Crystal record: Ru2CoCuAl8 (P4/mmm)

Ru2CoCuAl8 was modelled from RuCuAl4 (I422; itself made from Al2Cu by substitution) by replacing 50% of the Cu by Co in an ordered pattern.

The DFT code relaxed the cell in PBE, with the DFT code's soft PAW datasets, plane waves to 420 eV, Gaussian smearing of 0.1 eV. A copy was also relaxed with the machine-learned potential PET-OMat-S and r2SCAN.

Computing times, on virtual CPUs of a shared Intel Xeon (Granite Rapids) server
Method | k-points | One run
PBE | 6×5×5 | 51 s on 1 CPU
r2SCAN | 6×5×5 | 37 s on 1 CPU
PET-OMat-S | n/a | under 1 s on 1 CPU
One run is the wall time to compute the 12-atom cell from scratch, at fixed geometry with those k-points, plus any analysis of its bands, orbitals and charges, which differs between methods.

The density of states is a broadened average over interpolated bands, and can be 20% or more from the value at the Fermi level itself. The properties listed below are for a state with no moment on Co.

Property | PBE | PET-OMat-S | r2SCAN
Formation energy (eV/atom) | −0.398 | −0.396 | −0.424
Volume per atom (Å³) | 16.45 | 16.43 | 16.14
Bulk modulus (GPa) | 118 | 114 | 128
Density of states within 0.4 eV of E_F (states/eV per atom) | 0.39 | n/a | 0.32
Shear modulus (GPa) | 68 | 69 | 75

It has no band gap in PBE.

At 0 K, PBE finds no imaginary vibration at the zone centre.

data_Ru2CoCuAl8
_symmetry_space_group_name_H-M 'P4/mmm'
_symmetry_Int_Tables_number 123
_cell_length_a 6.002
_cell_length_b 6.002
_cell_length_c 5.481
_cell_angle_alpha 90
_cell_angle_beta 90
_cell_angle_gamma 90
loop_
_atom_site_label
_atom_site_fract_x
_atom_site_fract_y
_atom_site_fract_z
Al1 0.2437 0.2437 0.2422
Co1 0 0 0
Cu1 0.5 0.5 0.5
Ru1 0 0 0.5
Ru2 0.5 0.5 0